Relaxed structures: CdHgZnS3

In CdHgZnS3, every S atom was replaced by Se or Te. Each began in the structure of CdHgZnS3, and the atoms and the lattice relaxed within its symmetry.

CdHgZnSe3 (Cm), relaxed in PBE (VASP):
{"group": "Cm", "cell": {"a": 14.219, "b": 4.276, "c": 6.088, "beta": 115.34}, "sites": [["Cd", "2a", 0.3372, 0, 0.3376], ["Hg", "2a", 0.1624, 0.5, 0.6602], ["Se", "2a", 0.1593, 0, 0.9282], ["Se", "2a", 0.3424, 0.5, 0.606], ["Se", "2a", 0.4987, 0, 0.2188], ["Zn", "2a", 0.0001, 0, 0.9992]]}

CdHgZnSe3 (Cm), held on the lattice of CdHgZnS3, relaxed in r2SCAN (VASP):
{"group": "Cm", "cell": {"a": 13.441, "b": 4.025, "c": 5.769, "beta": 115.36}, "sites": [["Cd", "2a", 0.3367, 0, 0.3354], ["Hg", "2a", 0.1625, 0.5, 0.6561], ["Se", "2a", 0.1585, 0, 0.9288], ["Se", "2a", 0.3437, 0.5, 0.6096], ["Se", "2a", 0.4981, 0, 0.2162], ["Zn", "2a", 0.0005, 0, 0.0038]]}

CdHgZnSe3 (Cm), held on the lattice of CdHgZnS3, relaxed in PBE (VASP):
{"group": "Cm", "cell": {"a": 13.573, "b": 4.073, "c": 5.817, "beta": 115.34}, "sites": [["Cd", "2a", 0.3369, 0, 0.336], ["Hg", "2a", 0.1625, 0.5, 0.6572], ["Se", "2a", 0.1589, 0, 0.9288], ["Se", "2a", 0.3433, 0.5, 0.6082], ["Se", "2a", 0.4981, 0, 0.2166], ["Zn", "2a", 0.0003, 0, 0.0031]]}
